Relaxed structures: Th2NSbO

The outermost plane of Th on both faces of a (100) film of Th2NSbO was replaced by Zr, Ce or Hf. The film has 25 atoms in its cell. They relaxed, at the in-plane lattice that an earlier step gave it.

A (100) film of Th2NSbO, about 10 Å thick, relaxed in PBEsol:
25
Lattice="4.0138 0 0 0 12.7181 0 0 0 21.0271" pbc="T T F"
O 0 2.965 6.517
Th 2.007 10.684 6.514
N 0 9.728 6.556
Th 2.007 1.973 6.653
Sb 2.007 6.367 7.176
Sb 0 0 8.372
N 2.007 3.07 8.535
Th 0 4.323 8.519
Th 0 8.439 8.503
O 2.007 9.675 8.525
Th 2.007 1.852 10.514
O 0 3.054 10.514
Sb 2.007 6.354 10.514
N 0 9.686 10.514
Th 2.007 10.866 10.514
N 2.007 3.07 12.492
Th 0 4.323 12.508
Th 0 8.439 12.524
O 2.007 9.675 12.502
Sb 0 0 12.655
Sb 2.007 6.367 13.851
Th 2.007 1.973 14.374
O 0 2.965 14.51
N 0 9.728 14.471
Th 2.007 10.684 14.513

A (100) film of Th2NSbO, about 10 Å thick, with Zr for the outermost Th, relaxed in PBEsol:
25
Lattice="4.0138 0 0 0 12.7181 0 0 0 21.0045" pbc="T T F"
O 0 2.619 6.609
N 0 10.09 6.631
Zr 2.007 1.86 6.931
Zr 2.007 10.862 6.852
Sb 2.007 6.352 7.223
Sb 0 0.002 8.364
Th 0 4.215 8.434
Th 0 8.539 8.399
N 2.007 3.015 8.535
O 2.007 9.703 8.531
Th 2.007 1.797 10.502
O 0 3.021 10.502
Sb 2.007 6.34 10.502
N 0 9.701 10.502
Th 2.007 10.886 10.502
N 2.007 3.015 12.47
O 2.007 9.703 12.473
Sb 0 0.002 12.64
Th 0 4.215 12.57
Th 0 8.539 12.606
Sb 2.007 6.352 13.782
Zr 2.007 1.86 14.074
Zr 2.007 10.862 14.152
O 0 2.619 14.396
N 0 10.09 14.373

A (100) film of Th2NSbO, about 10 Å thick, with Ce for the outermost Th, spin-polarized, relaxed in PBEsol:
25
Lattice="4.0138 0 0 0 12.7181 0 0 0 21.0045" pbc="T T F"
O 0 2.962 6.545
N 0 9.795 6.569
Ce 2.007 10.679 6.553
Ce 2.007 1.969 6.675
Sb 2.007 6.375 7.147
Sb 0 12.708 8.37
N 2.007 3.051 8.524
Th 0 4.268 8.458
Th 0 8.469 8.481
O 2.007 9.657 8.53
Th 2.007 1.875 10.502
O 0 3.062 10.502
Sb 2.007 6.358 10.502
N 0 9.683 10.502
Th 2.007 10.85 10.502
N 2.007 3.051 12.481
Th 0 4.268 12.546
Th 0 8.469 12.523
O 2.007 9.657 12.474
Sb 0 12.708 12.634
Sb 2.007 6.375 13.857
Ce 2.007 1.969 14.33
N 0 9.795 14.436
O 0 2.962 14.459
Ce 2.007 10.679 14.452

A (100) film of Th2NSbO, about 10 Å thick, with Hf for the outermost Th, relaxed in PBEsol:
25
Lattice="4.0138 0 0 0 12.7181 0 0 0 21.0045" pbc="T T F"
O 0 2.544 6.592
N 0 10.141 6.628
Hf 2.007 1.811 6.934
Hf 2.007 10.895 6.858
Sb 2.007 6.356 7.237
Sb 0 0.002 8.39
Th 0 4.198 8.416
Th 0 8.559 8.383
N 2.007 2.994 8.511
O 2.007 9.739 8.508
Th 2.007 1.809 10.502
O 0 3.032 10.502
Sb 2.007 6.34 10.502
N 0 9.702 10.502
Th 2.007 10.896 10.502
N 2.007 2.994 12.494
O 2.007 9.739 12.497
Sb 0 0.002 12.614
Th 0 4.198 12.589
Th 0 8.559 12.621
Sb 2.007 6.356 13.768
Hf 2.007 1.811 14.071
Hf 2.007 10.895 14.147
O 0 2.544 14.412
N 0 10.141 14.376
